Relaxed structures: SnSe2

A uniaxial stress strained a sheet of SnSe2 in its plane, at right angles to a shortest lattice vector. Positive strain is tensile. The atoms and the rest of the lattice relaxed, so that the only stress is the imposed one.

A sheet of SnSe2, -1.2% uniaxial strain in its plane, at right angles to a shortest lattice vector, relaxed in PBE (VASP):
3
Lattice="0 3.8809 0 -3.3105 -1.9404 0 0 0 16.1889" pbc="T T F"
Se -1.101 1.94 6.493
Sn 0 0 8.094
Se -2.21 0 9.696

A sheet of SnSe2, +1.2% uniaxial strain in its plane, at right angles to a shortest lattice vector, relaxed in PBE (VASP):
3
Lattice="0 3.8582 0 -3.391 -1.9291 0 0 0 16.1889" pbc="T T F"
Se -1.132 1.929 6.504
Sn 0 0 8.094
Se -2.259 0 9.685

A sheet of SnSe2, +2.4% uniaxial strain in its plane, at right angles to a shortest lattice vector, relaxed in PBE (VASP):
3
Lattice="0 3.8488 0 -3.4312 -1.9244 0 0 0 16.1889" pbc="T T F"
Se -1.145 1.924 6.51
Sn 0 0 8.094
Se -2.286 0 9.679

A sheet of SnSe2, +2.4% uniaxial strain in its plane, at right angles to a shortest lattice vector, other dimensions held, relaxed in PBE (VASP):
3
Lattice="0 3.8691 0 -3.4312 -1.9346 0 0 0 16.1889" pbc="T T F"
Se -1.144 1.935 6.513
Sn 0 0 8.094
Se -2.287 0 9.676
